Relaxed structures: Nb2CoIr

Biaxial strain was applied to Nb2CoIr in the (010) plane. Positive strain is tensile. Indices refer to the conventional cell of the ordered crystal (Pmn21). The atoms and the rest of the lattice relaxed, so that the only stress is the imposed one.

Nb2CoIr (Pmn21), -1.5% biaxial strain in the (010) plane, relaxed in r2SCAN (VASP):
{"group": "Pmn2_1", "cell": {"a": 4.254, "b": 5.537, "c": 5.24}, "sites": [["Co", "2a", 0, 0.685, 0.6554], ["Ir", "2a", 0, 0.196, 0.8537], ["Nb", "2a", 0, 0.0875, 0.3686], ["Nb", "2a", 0, 0.5894, 0.1223]]}

Nb2CoIr (Pmn21), -1.5% biaxial strain in the (010) plane, relaxed in PBEsol (VASP):
{"group": "Pmn2_1", "cell": {"a": 4.261, "b": 5.343, "c": 5.252}, "sites": [["Co", "2a", 0, 0.6749, 0.6448], ["Ir", "2a", 0, 0.1893, 0.8623], ["Nb", "2a", 0, 0.0946, 0.3746], ["Nb", "2a", 0, 0.5986, 0.1183]]}

Nb2CoIr (Pmn21), -3% biaxial strain in the (010) plane, relaxed in r2SCAN (VASP):
{"group": "Pmn2_1", "cell": {"a": 4.189, "b": 5.757, "c": 5.161}, "sites": [["Co", "2a", 0, 0.6984, 0.6676], ["Ir", "2a", 0, 0.205, 0.8423], ["Nb", "2a", 0, 0.0824, 0.3574], ["Nb", "2a", 0, 0.5806, 0.1326]]}

Nb2CoIr (Pmn21), -3% biaxial strain in the (010) plane, relaxed in PBEsol (VASP):
{"group": "Pmn2_1", "cell": {"a": 4.196, "b": 5.565, "c": 5.172}, "sites": [["Co", "2a", 0, 0.6872, 0.6565], ["Ir", "2a", 0, 0.199, 0.8525], ["Nb", "2a", 0, 0.087, 0.3656], ["Nb", "2a", 0, 0.5889, 0.1254]]}

Nb2CoIr (Pmn21), -4.5% biaxial strain in the (010) plane, relaxed in r2SCAN (VASP):
{"group": "Pmn2_1", "cell": {"a": 4.124, "b": 5.908, "c": 5.081}, "sites": [["Co", "2a", 0, 0.7008, 0.6698], ["Ir", "2a", 0, 0.208, 0.8403], ["Nb", "2a", 0, 0.0801, 0.354], ["Nb", "2a", 0, 0.5769, 0.136]]}

Nb2CoIr (Pmn21), -4.5% biaxial strain in the (010) plane, relaxed in PBEsol (VASP):
{"group": "Pmn2_1", "cell": {"a": 4.131, "b": 5.775, "c": 5.092}, "sites": [["Co", "2a", 0, 0.6977, 0.6648], ["Ir", "2a", 0, 0.2062, 0.8443], ["Nb", "2a", 0, 0.0819, 0.3572], ["Nb", "2a", 0, 0.5802, 0.1337]]}

Nb2CoIr (Pmn21), -4.5% biaxial strain in the (010) plane, other dimensions held, relaxed in r2SCAN (VASP):
{"group": "Pmn2_1", "cell": {"a": 4.124, "b": 5.331, "c": 5.081}, "sites": [["Co", "2a", 0, 0.6774, 0.6477], ["Ir", "2a", 0, 0.1893, 0.8594], ["Nb", "2a", 0, 0.0965, 0.3705], ["Nb", "2a", 0, 0.5951, 0.1224]]}

Nb2CoIr (Pmn21), -4.5% biaxial strain in the (010) plane, other dimensions held, relaxed in PBEsol (VASP):
{"group": "Pmn2_1", "cell": {"a": 4.131, "b": 5.176, "c": 5.092}, "sites": [["Co", "2a", 0, 0.671, 0.6406], ["Ir", "2a", 0, 0.1841, 0.8653], ["Nb", "2a", 0, 0.1033, 0.375], ["Nb", "2a", 0, 0.6032, 0.1191]]}
